Relaxed structures: HfB12

The amount of Ga in HfB12 was varied, by putting it in place of one B atom in cells of 52 and 13 atoms. In each cell the atoms and the lattice relaxed.

HfB12 (Fm-3m), relaxed in WC (GPAW):
{"group": "Fm-3m", "cell": {"a": 7.346}, "sites": [["B", "48i", 0, 0.1697, 0.3303], ["Hf", "4a", 0, 0, 0]]}

HfB12 (Fm-3m), relaxed in r2SCAN+rVV10+SOC (our DFT code):
{"group": "Fm-3m", "cell": {"a": 7.365}, "sites": [["B", "48i", 0, 0.1698, 0.3302], ["Hf", "4a", 0, 0, 0]]}

HfB12 (Fm-3m), relaxed in HSE06 (our DFT code):
{"group": "Fm-3m", "cell": {"a": 7.354}, "sites": [["B", "48i", 0, 0.1697, 0.3303], ["Hf", "4a", 0, 0, 0]]}

HfB12 (Fm-3m), relaxed in HSEsol (our DFT code):
{"group": "Fm-3m", "cell": {"a": 7.329}, "sites": [["B", "48i", 0, 0.1697, 0.3303], ["Hf", "4a", 0, 0, 0]]}

Ga substituting for B in HfB12 (Fm-3m), 2.08% Ga, relaxed in r2SCAN (our DFT code):
{"group": "Amm2", "cell": {"a": 7.402, "b": 10.5, "c": 10.626}, "sites": [["B", "2b", 0.5, 0, 0.1701], ["B", "2b", 0.5, 0, 0.33], ["B", "2b", 0.5, 0, 0.8557], ["B", "4d", 0, 0.0803, 0.2496], ["B", "4d", 0, 0.0806, 0.7655], ["B", "4d", 0, 0.2378, 0.0746], ["B", "4d", 0, 0.2437, 0.9145], ["B", "4e", 0.5, 0.1667, 0.5095], ["B", "4e", 0.5, 0.1709, 0.0032], ["B", "8f", 0.1456, 0.162, 0.6592], ["B", "8f", 0.1699, 0.1661, 0.166], ["B", "8f", 0.1706, 0.1661, 0.3324], ["B", "8f", 0.1784, 0.1677, 0.8308], ["B", "8f", 0.3001, 0.0842, 0.5723], ["B", "8f", 0.3265, 0.0862, 0.9217], ["B", "8f", 0.33, 0.0858, 0.0887], ["B", "8f", 0.3316, 0.086, 0.4109], ["Ga", "2b", 0.5, 0, 0.6763], ["Hf", "2a", 0, 0, 0.0168], ["Hf", "2a", 0, 0, 0.4765], ["Hf", "4e", 0.5, 0.229, 0.2566]]}

Ga substituting for B in HfB12 (Fm-3m), 2.08% Ga, relaxed in PBEsol (our DFT code):
{"group": "Amm2", "cell": {"a": 7.374, "b": 10.461, "c": 10.594}, "sites": [["B", "2b", 0.5, 0, 0.1702], ["B", "2b", 0.5, 0, 0.33], ["B", "2b", 0.5, 0, 0.8571], ["B", "4d", 0, 0.0804, 0.2494], ["B", "4d", 0, 0.0807, 0.766], ["B", "4d", 0, 0.2372, 0.0745], ["B", "4d", 0, 0.2436, 0.9141], ["B", "4e", 0.5, 0.1666, 0.5094], ["B", "4e", 0.5, 0.1706, 0.0022], ["B", "8f", 0.1445, 0.1617, 0.659], ["B", "8f", 0.1703, 0.1657, 0.3326], ["B", "8f", 0.1703, 0.1666, 0.1664], ["B", "8f", 0.179, 0.1682, 0.83], ["B", "8f", 0.3002, 0.0843, 0.5721], ["B", "8f", 0.3253, 0.086, 0.9222], ["B", "8f", 0.3305, 0.0859, 0.0889], ["B", "8f", 0.3323, 0.0859, 0.4109], ["Ga", "2b", 0.5, 0, 0.6773], ["Hf", "2a", 0, 0, 0.0146], ["Hf", "2a", 0, 0, 0.4774], ["Hf", "4e", 0.5, 0.2302, 0.2569]]}

Ga substituting for B in HfB12 (Fm-3m), 2.08% Ga, relaxed in r2SCAN+rVV10+SOC (our DFT code):
{"group": "Amm2", "cell": {"a": 7.392, "b": 10.488, "c": 10.616}, "sites": [["B", "2b", 0.5, 0, 0.1703], ["B", "2b", 0.5, 0, 0.33], ["B", "2b", 0.5, 0, 0.8554], ["B", "4d", 0, 0.0802, 0.2496], ["B", "4d", 0, 0.0805, 0.7656], ["B", "4d", 0, 0.2375, 0.0745], ["B", "4d", 0, 0.2438, 0.9145], ["B", "4e", 0.5, 0.1666, 0.5097], ["B", "4e", 0.5, 0.1712, 0.0033], ["B", "8f", 0.1451, 0.1619, 0.659], ["B", "8f", 0.1701, 0.1663, 0.1661], ["B", "8f", 0.1705, 0.1659, 0.3326], ["B", "8f", 0.1786, 0.1678, 0.8307], ["B", "8f", 0.2998, 0.0842, 0.5723], ["B", "8f", 0.3267, 0.0863, 0.9216], ["B", "8f", 0.3302, 0.0859, 0.0887], ["B", "8f", 0.3318, 0.086, 0.4109], ["Ga", "2b", 0.5, 0, 0.6761], ["Hf", "2a", 0, 0, 0.0166], ["Hf", "2a", 0, 0, 0.4761], ["Hf", "4e", 0.5, 0.2294, 0.2569]]}

Ga substituting for B in HfB12 (Fm-3m), 2.08% Ga, relaxed in HSE06 (our DFT code):
{"group": "Amm2", "cell": {"a": 7.385, "b": 10.469, "c": 10.602}, "sites": [["B", "2b", 0.5, 0, 0.1701], ["B", "2b", 0.5, 0, 0.33], ["B", "2b", 0.5, 0, 0.8572], ["B", "4d", 0, 0.0803, 0.2494], ["B", "4d", 0, 0.0805, 0.7648], ["B", "4d", 0, 0.2377, 0.0748], ["B", "4d", 0, 0.2443, 0.9146], ["B", "4e", 0.5, 0.1668, 0.5092], ["B", "4e", 0.5, 0.1704, 0.0024], ["B", "8f", 0.146, 0.1621, 0.6592], ["B", "8f", 0.1701, 0.1663, 0.1662], ["B", "8f", 0.1704, 0.166, 0.3326], ["B", "8f", 0.1781, 0.1677, 0.8306], ["B", "8f", 0.3005, 0.0841, 0.5721], ["B", "8f", 0.3254, 0.0859, 0.9221], ["B", "8f", 0.3303, 0.0859, 0.0889], ["B", "8f", 0.3319, 0.086, 0.4108], ["Ga", "2b", 0.5, 0, 0.6773], ["Hf", "2a", 0, 0, 0.0149], ["Hf", "2a", 0, 0, 0.4779], ["Hf", "4e", 0.5, 0.2305, 0.2564]]}

Ga substituting for B in HfB12 (Fm-3m), 2.08% Ga, relaxed in HSEsol (our DFT code):
{"group": "Amm2", "cell": {"a": 7.36, "b": 10.431, "c": 10.561}, "sites": [["B", "2b", 0.5, 0, 0.17], ["B", "2b", 0.5, 0, 0.3299], ["B", "2b", 0.5, 0, 0.8566], ["B", "4d", 0, 0.0804, 0.2495], ["B", "4d", 0, 0.0809, 0.7671], ["B", "4d", 0, 0.2369, 0.0743], ["B", "4d", 0, 0.2428, 0.9138], ["B", "4e", 0.5, 0.1666, 0.5101], ["B", "4e", 0.5, 0.1705, 0.0027], ["B", "8f", 0.1434, 0.1614, 0.6586], ["B", "8f", 0.1702, 0.1667, 0.1664], ["B", "8f", 0.1704, 0.1658, 0.3327], ["B", "8f", 0.1796, 0.1683, 0.8298], ["B", "8f", 0.2998, 0.084, 0.5722], ["B", "8f", 0.3259, 0.086, 0.9219], ["B", "8f", 0.3301, 0.0859, 0.0889], ["B", "8f", 0.3323, 0.086, 0.4109], ["Ga", "2b", 0.5, 0, 0.6767], ["Hf", "2a", 0, 0, 0.0155], ["Hf", "2a", 0, 0, 0.4769], ["Hf", "4e", 0.5, 0.2306, 0.2567]]}

Ga substituting for B in HfB12 (Fm-3m), 8.33% Ga, relaxed in r2SCAN (our DFT code):
{"group": "Imm2", "cell": {"a": 5.292, "b": 7.61, "c": 5.536}, "sites": [["B", "2b", 0, 0.5, 0.3023], ["B", "4c", 0.1625, 0, 0.4804], ["B", "8e", 0.1697, 0.3059, 0.8555], ["B", "8e", 0.1751, 0.3345, 0.171], ["Ga", "2b", 0, 0.5, 0.6542], ["Hf", "2a", 0, 0, 0.9768]]}

Ga substituting for B in HfB12 (Fm-3m), 8.33% Ga, relaxed in PBEsol (our DFT code):
{"group": "Imm2", "cell": {"a": 5.27, "b": 7.573, "c": 5.531}, "sites": [["B", "2b", 0, 0.5, 0.3014], ["B", "4c", 0.163, 0, 0.4815], ["B", "8e", 0.1698, 0.306, 0.8562], ["B", "8e", 0.175, 0.3342, 0.1707], ["Ga", "2b", 0, 0.5, 0.6529], ["Hf", "2a", 0, 0, 0.9752]]}

Ga substituting for B in HfB12 (Fm-3m), 8.33% Ga, relaxed in WC (GPAW):
{"group": "Imm2", "cell": {"a": 5.268, "b": 7.589, "c": 5.558}, "sites": [["B", "2b", 0, 0.5, 0.296], ["B", "4c", 0.1631, 0, 0.4842], ["B", "8e", 0.1702, 0.3052, 0.858], ["B", "8e", 0.1749, 0.3328, 0.1706], ["Ga", "2b", 0, 0.5, 0.6498], ["Hf", "2a", 0, 0, 0.9714]]}

Ga substituting for B in HfB12 (Fm-3m), 8.33% Ga, relaxed in r2SCAN+rVV10+SOC (our DFT code):
{"group": "Imm2", "cell": {"a": 5.285, "b": 7.603, "c": 5.529}, "sites": [["B", "2b", 0, 0.5, 0.3025], ["B", "4c", 0.1626, 0, 0.4799], ["B", "8e", 0.1697, 0.3058, 0.8554], ["B", "8e", 0.1752, 0.3346, 0.171], ["Ga", "2b", 0, 0.5, 0.6543], ["Hf", "2a", 0, 0, 0.9776]]}

Ga substituting for B in HfB12 (Fm-3m), 8.33% Ga, relaxed in HSE06 (our DFT code):
{"group": "Imm2", "cell": {"a": 5.281, "b": 7.589, "c": 5.532}, "sites": [["B", "2b", 0, 0.5, 0.3013], ["B", "4c", 0.1628, 0, 0.4798], ["B", "8e", 0.1694, 0.3057, 0.8557], ["B", "8e", 0.1753, 0.3347, 0.1708], ["Ga", "2b", 0, 0.5, 0.6532], ["Hf", "2a", 0, 0, 0.9798]]}

Ga substituting for B in HfB12 (Fm-3m), 8.33% Ga, relaxed in HSEsol (our DFT code):
{"group": "Imm2", "cell": {"a": 5.26, "b": 7.558, "c": 5.509}, "sites": [["B", "2b", 0, 0.5, 0.3025], ["B", "4c", 0.1629, 0, 0.4787], ["B", "8e", 0.1694, 0.3056, 0.8556], ["B", "8e", 0.1754, 0.3352, 0.1708], ["Ga", "2b", 0, 0.5, 0.6539], ["Hf", "2a", 0, 0, 0.9805]]}
